Crystal record: TaNb2AsO10 (P4mm)

TaNb2AsO10 was modelled from TaNb2VO10 (P4mm; itself made from Ta2O5 by substitution) by replacing V by As.

PBEsol: plane-wave DFT (VASP), gave the structure
SevenNet-l3i5: machine-learned potential, relaxed for itself

Computing times, on virtual CPUs of a shared server
Method | k-points | One run
PBEsol (VASP) | 5×5×3 | 6.1 min on 1 CPU
SevenNet-l3i5 | n/a | under 1 s on 1 CPU
One run is the wall time to compute the 14-atom cell from scratch, at fixed geometry with those k-points, plus any analysis of its bands, orbitals and charges, which differs between methods.

A machine-learned potential finds that this structure, once disturbed, distorts and gains at least 84 meV per atom.

The crystal is tetragonal (P4mm). Its primitive cell in fractional coordinates:
a, b, c = 5.143, 5.143, 9.258 Å; α, β, γ = 90°, 90°, 90°
O 0 0 0.0176
O 0.7598 0.2402 0.2445
O 0.2402 0.7598 0.2445
O 0.25 0.25 0.7537
O 0.2402 0.2402 0.2445
O 0.5 0.5 0.4882
O 0.25 0.75 0.7537
O 0.75 0.25 0.7537
O 0.7598 0.7598 0.2445
O 0.75 0.75 0.7537
As 0 0 0.2064
Nb 0 0 0.8157
Nb 0.5 0.5 0.6932
Ta 0.5 0.5 0.2862

Ta has 5 O at 1.87 to 1.93 Å; Nb has 5 O at 1.87 to 1.91 Å; As has 5 O at 1.75 to 1.78 Å.

Property | Method and value
Band gap (eV) | PBEsol gives 0.93
Formation energy (eV/atom) | PBEsol gives −2.241
Volume per atom (Å³) | PBEsol gives 17.49, SevenNet-l3i5 gives 18.08
Harmonic-mean electron mass (m_e) | PBEsol gives 0.376
Harmonic-mean hole mass (m_e) | PBEsol gives 1.41

In PBEsol the gap is direct; the valence edge is mainly O p; the conduction edge is mainly Nb d.

At 0 K, SevenNet-l3i5 finds it unstable, with imaginary vibration at the zone centre (down to 199i cm⁻¹).